Relaxed structures: Cs2TlMnCl6

The outermost plane of Cl on both faces of a (110) film of Cs2TlMnCl6 was replaced by F, Br or I. The film has 20 atoms in its cell. They relaxed, at the in-plane lattice that an earlier step gave it.

A (110) film of Cs2TlMnCl6, about 8 Å thick (on the ordered crystal's own axes), spin-polarized, relaxed in PBEsol (our DFT code):
20
Lattice="7.4668 0 0 0 10.5596 0 0 0 20.0909" pbc="T T F"
Cl 1.902 0 6.847
Cl 5.565 0 6.847
Tl 3.733 5.28 7.82
Mn 3.733 0 8.209
Cl 3.733 2.256 8.318
Cl 3.733 8.303 8.318
Cs 0 2.326 8.447
Cs 0 8.234 8.447
Cl 1.697 5.28 9.773
Cl 5.769 5.28 9.773
Cl 2.036 0 10.317
Cl 5.431 0 10.317
Cs 3.733 2.954 11.644
Cs 3.733 7.606 11.644
Cl 0 3.024 11.773
Cl 0 7.536 11.773
Mn 0 5.28 11.882
Tl 0 0 12.27
Cl 1.831 5.28 13.244
Cl 5.635 5.28 13.244

A (110) film of Cs2TlMnCl6, about 8 Å thick (on the ordered crystal's own axes), spin-polarized, relaxed in r2SCAN (our DFT code):
20
Lattice="7.4668 0 0 0 10.5596 0 0 0 20.0909" pbc="T T F"
Cl 1.902 0 6.763
Cl 5.565 0 6.763
Tl 3.733 5.28 7.732
Mn 3.733 0 8.172
Cl 3.733 2.269 8.303
Cl 3.733 8.291 8.303
Cs 0 2.363 8.39
Cs 0 8.197 8.39
Cl 1.733 5.28 9.776
Cl 5.734 5.28 9.776
Cl 2.001 0 10.314
Cl 5.466 0 10.314
Cs 3.733 2.917 11.701
Cs 3.733 7.643 11.701
Cl 0 3.011 11.788
Cl 0 7.548 11.788
Mn 0 5.28 11.918
Tl 0 0 12.359
Cl 1.832 5.28 13.328
Cl 5.635 5.28 13.328

A (110) film of Cs2TlMnCl6, about 8 Å thick (on the ordered crystal's own axes), spin-polarized, relaxed in LDA (SIESTA):
20
Lattice="7.4668 0 0 0 10.5596 0 0 0 20.0909" pbc="T T F"
Cl 2.042 0 6.941
Cl 5.424 0 6.941
Tl 3.733 5.28 7.906
Mn 3.733 0 8.428
Cs 0 2.286 8.443
Cl 3.733 2.411 8.425
Cl 3.733 8.148 8.425
Cs 0 8.274 8.443
Cl 1.614 5.28 9.86
Cl 5.853 5.28 9.86
Cl 2.119 0 10.231
Cl 5.348 0 10.231
Cs 3.733 2.994 11.647
Cs 3.733 7.566 11.647
Cl 0 2.868 11.666
Mn 0 5.28 11.663
Cl 0 7.691 11.666
Tl 0 0 12.184
Cl 1.691 5.28 13.15
Cl 5.776 5.28 13.15

A (110) film of Cs2TlMnCl6, about 8 Å thick (on the ordered crystal's own axes), with F for the outermost Cl, spin-polarized, relaxed in PBEsol (our DFT code):
20
Lattice="7.4668 0 0 0 10.5596 0 0 0 19.3965" pbc="T T F"
Tl 3.733 5.28 7.126
F 1.977 0 7.21
F 5.49 0 7.21
Mn 3.733 0 7.634
Cl 3.733 2.237 7.73
Cl 3.733 8.322 7.73
Cs 0 2.174 8.313
Cs 0 8.386 8.313
Cl 1.756 5.28 9.078
Cl 5.711 5.28 9.078
Cl 1.977 0 10.319
Cl 5.489 0 10.319
Cs 3.733 3.106 11.084
Cs 3.733 7.454 11.084
Cl 0 3.043 11.666
Cl 0 7.517 11.666
Mn 0 5.28 11.762
F 1.757 5.28 12.187
F 5.71 5.28 12.187
Tl 0 0 12.271

A (110) film of Cs2TlMnCl6, about 8 Å thick (on the ordered crystal's own axes), with F for the outermost Cl, spin-polarized, relaxed in r2SCAN (our DFT code):
20
Lattice="7.4668 0 0 0 10.5596 0 0 0 19.3965" pbc="T T F"
Tl 3.733 5.28 7.034
F 1.971 0 7.18
F 5.496 0 7.18
Mn 3.733 0 7.594
Cl 3.733 2.249 7.703
Cl 3.733 8.311 7.703
Cs 0 2.186 8.266
Cs 0 8.374 8.266
Cl 1.779 5.28 9.048
Cl 5.688 5.28 9.048
Cl 1.954 0 10.348
Cl 5.513 0 10.348
Cs 3.733 3.094 11.13
Cs 3.733 7.466 11.13
Cl 0 3.031 11.693
Cl 0 7.529 11.693
Mn 0 5.28 11.803
F 1.762 5.28 12.217
F 5.704 5.28 12.217
Tl 0 0 12.362

A (110) film of Cs2TlMnCl6, about 8 Å thick (on the ordered crystal's own axes), with F for the outermost Cl, spin-polarized, relaxed in LDA (SIESTA):
20
Lattice="7.4668 0 0 0 10.5596 0 0 0 19.3965" pbc="T T F"
Tl 3.733 5.28 7.214
F 1.995 0 7.371
F 5.472 0 7.371
Mn 3.733 0 7.87
Cl 3.733 2.241 7.864
Cl 3.733 8.319 7.864
Cs 0 2.099 8.314
Cs 0 8.46 8.314
Cl 1.684 5.28 9.093
Cl 5.783 5.28 9.093
Cl 2.049 0 10.304
Cl 5.417 0 10.304
Cs 3.733 3.181 11.082
Cs 3.733 7.379 11.082
Cl 0 3.039 11.533
Mn 0 5.28 11.527
Cl 0 7.52 11.533
F 1.738 5.28 12.026
F 5.729 5.28 12.026
Tl 0 0 12.183

A (110) film of Cs2TlMnCl6, about 8 Å thick (on the ordered crystal's own axes), with Br for the outermost Cl, spin-polarized, relaxed in PBEsol (our DFT code):
20
Lattice="7.4668 0 0 0 10.5596 0 0 0 19.3965" pbc="T T F"
Br 1.877 0 6.281
Br 5.589 0 6.281
Tl 3.733 5.28 7.556
Mn 3.733 0 7.886
Cl 3.733 2.316 7.954
Cl 3.733 8.244 7.954
Cs 0 2.387 8.1
Cs 0 8.173 8.1
Cl 1.68 5.28 9.554
Cl 5.786 5.28 9.554
Cl 2.053 0 9.842
Cl 5.414 0 9.842
Cs 3.733 2.893 11.296
Cs 3.733 7.666 11.296
Cl 0 2.964 11.443
Cl 0 7.596 11.443
Mn 0 5.28 11.511
Tl 0 0 11.84
Br 1.856 5.28 13.116
Br 5.611 5.28 13.116

A (110) film of Cs2TlMnCl6, about 8 Å thick (on the ordered crystal's own axes), with Br for the outermost Cl, spin-polarized, relaxed in r2SCAN (our DFT code):
20
Lattice="7.4668 0 0 0 10.5596 0 0 0 19.3965" pbc="T T F"
Br 1.855 0 6.181
Br 5.612 0 6.181
Tl 3.733 5.28 7.446
Mn 3.733 0 7.831
Cl 3.733 2.316 7.926
Cl 3.733 8.244 7.926
Cs 0 2.426 8.057
Cs 0 8.134 8.057
Cl 1.727 5.28 9.54
Cl 5.74 5.28 9.54
Cl 2.007 0 9.857
Cl 5.46 0 9.857
Cs 3.733 2.854 11.339
Cs 3.733 7.706 11.339
Cl 0 2.964 11.47
Cl 0 7.596 11.47
Mn 0 5.28 11.565
Tl 0 0 11.95
Br 1.879 5.28 13.216
Br 5.588 5.28 13.216

A (110) film of Cs2TlMnCl6, about 8 Å thick (on the ordered crystal's own axes), with Br for the outermost Cl, spin-polarized, relaxed in LDA (SIESTA):
20
Lattice="7.4668 0 0 0 10.5596 0 0 0 19.3965" pbc="T T F"
Br 1.925 0 6.381
Br 5.542 0 6.381
Tl 3.733 5.28 7.586
Mn 3.733 0 7.994
Cl 3.733 2.368 8.018
Cl 3.733 8.192 8.018
Cs 0 2.364 8.139
Cs 0 8.195 8.139
Cl 1.641 5.28 9.56
Cl 5.825 5.28 9.56
Cl 2.092 0 9.837
Cl 5.375 0 9.837
Cs 3.733 2.915 11.257
Cs 3.733 7.644 11.257
Cl 0 2.912 11.379
Mn 0 5.28 11.402
Cl 0 7.648 11.379
Tl 0 0 11.811
Br 1.809 5.28 13.016
Br 5.658 5.28 13.016

A (110) film of Cs2TlMnCl6, about 8 Å thick (on the ordered crystal's own axes), with I for the outermost Cl, spin-polarized, relaxed in PBEsol (our DFT code):
20
Lattice="7.4668 0 0 0 10.5596 0 0 0 19.3965" pbc="T T F"
I 1.782 0 5.965
I 5.684 0 5.965
Tl 3.733 5.28 7.551
Mn 3.733 0 7.836
Cl 3.733 2.33 7.891
Cl 3.733 8.23 7.891
Cs 0 2.464 8.163
Cs 0 8.096 8.163
Cl 1.71 5.28 9.616
Cl 5.756 5.28 9.616
Cl 2.023 0 9.78
Cl 5.444 0 9.78
Cs 3.733 2.816 11.234
Cs 3.733 7.744 11.234
Cl 0 2.95 11.505
Cl 0 7.61 11.505
Mn 0 5.28 11.561
Tl 0 0 11.845
I 1.951 5.28 13.432
I 5.516 5.28 13.432

A (110) film of Cs2TlMnCl6, about 8 Å thick (on the ordered crystal's own axes), with I for the outermost Cl, spin-polarized, relaxed in r2SCAN (our DFT code):
20
Lattice="7.4668 0 0 0 10.5596 0 0 0 19.3965" pbc="T T F"
I 1.785 0 5.771
I 5.681 0 5.771
Tl 3.733 5.28 7.38
Mn 3.733 0 7.894
Cl 3.733 2.378 7.899
Cl 3.733 8.182 7.899
Cs 0 2.492 8.112
Cs 0 8.068 8.112
Cl 1.764 5.28 9.605
Cl 5.702 5.28 9.605
Cl 1.969 0 9.792
Cl 5.498 0 9.792
Cs 3.733 2.788 11.284
Cs 3.733 7.772 11.284
Cl 0 2.902 11.498
Mn 0 5.28 11.502
Cl 0 7.657 11.498
Tl 0 0 12.017
I 1.948 5.28 13.625
I 5.519 5.28 13.625

A (110) film of Cs2TlMnCl6, about 8 Å thick (on the ordered crystal's own axes), with I for the outermost Cl, spin-polarized, relaxed in LDA (SIESTA):
20
Lattice="7.4668 0 0 0 10.5596 0 0 0 19.3965" pbc="T T F"
I 1.792 0 6.062
I 5.675 0 6.062
Tl 3.733 5.28 7.563
Mn 3.733 0 7.92
Cl 3.733 2.333 7.943
Cl 3.733 8.227 7.943
Cs 0 2.448 8.209
Cs 0 8.112 8.209
Cl 1.69 5.28 9.593
Cl 5.777 5.28 9.593
Cl 2.044 0 9.803
Cl 5.423 0 9.803
Cs 3.733 2.832 11.188
Cs 3.733 7.728 11.188
Cl 0 2.947 11.453
Mn 0 5.28 11.476
Cl 0 7.613 11.453
Tl 0 0 11.834
I 1.942 5.28 13.335
I 5.525 5.28 13.335
